Crystal record: MnOs6Al5 (Cmmm)

MnOs6Al5 was derived from MnFe6Al5 (Cmmm) by replacing Fe by Os.

How was it computed?
VASP relaxed the cell in PBEsol, with PBE PAW potentials (Al, Mn_pv, Os), a 500 eV cutoff, Gaussian smearing of 0.1 eV. That geometry also served for r2SCAN (VASP). A copy was also relaxed with the machine-learned potential MACE-MPA-0.

Computing times, on virtual CPUs of a shared Intel Xeon server
Method | k-points | One run
PBEsol (VASP) | 9×9×6 | not given
r2SCAN (VASP) | 9×9×6 | not given
SCAN+rVV10 (VASP) | 9×9×6 | not given
MACE-MPA-0 | n/a | under 1 s on 1 CPU
PBEsol+DMFT (w2dynamics) | 8×6×8 | 14 min on 8 CPUs
One run is the wall time to compute the 12-atom cell from scratch, at fixed geometry with those k-points, plus any analysis of its bands, orbitals and charges, which differs between methods. DMFT's k-points and times are for primitive cells, which can have fewer atoms, and one run covers its bands and all the iterations of its loop.

The formation energy's elemental references include antiferromagnetic fcc Mn. Optical values are for the mean permittivity over polarisations, from direct transitions, broadened by 0.1 eV or more, and lack excitons, local fields and phonons. They have a k-mesh of their own (12×12×8), which can leave them a few per cent off. Free electrons have Gaussian fillings of 0.2 eV here, and an assumed damping of 0.1 eV. In tests on known metals, the reflectance of orange or red light was typically 5 points off, but up to 30 in coloured ones such as copper and gold. In tests on known crystals, the index and extinction at 193 nm were typically 0.1 off, and at times 0.6. The spins were started parallel, and another order may lie lower.

Where are the atoms?
Orthorhombic, Cmmm (No. 65), with a = 4.222 Å, b = 12.671 Å, c = 5.968 Å
Al 2d (0, 0, 1/2), 4i (0, 0.3328, 0), 4j (0, 0.3345, 1/2)
Mn 2a (0, 0, 0)
Os 4l (0, 1/2, 0.245), 8n (0, 0.1651, 0.249)

What does the calculation predict?
Property | PBEsol | MACE-MPA-0 | r2SCAN
Formation energy (eV/atom) | −0.332 | −0.360 | n/a
Spin moment per atom (μB) | 0.18 | n/a | 0.18
Volume per atom (Å³) | 13.30 | 13.57 | n/a
Reflectance at 589 nm (%) | 49.9 | n/a | 49.7
Refractive index at 589 nm | 2.92 | n/a | 2.25
Extinction coefficient at 193 nm | 1.68 | n/a | 1.64

It has no band gap in PBEsol, and the states at the Fermi level are mainly Os d. r2SCAN-L in the program VASP has no result, as it failed a test of convergence. Dynamical mean-field theory (PBEsol+DMFT in w2dynamics; U = 6 eV and J = 0.76 eV on Mn d) describes the paramagnet at 600 K. Such results depend on U and J. The paramagnet is a metal whose carriers scatter off the localised d electrons of Mn, so no mass enhancement is given. It has unscreened d moments of up to 2.5 μB.

What is known of its stability?
At 0 K, MACE-MPA-0 finds no imaginary vibration at the zone centre.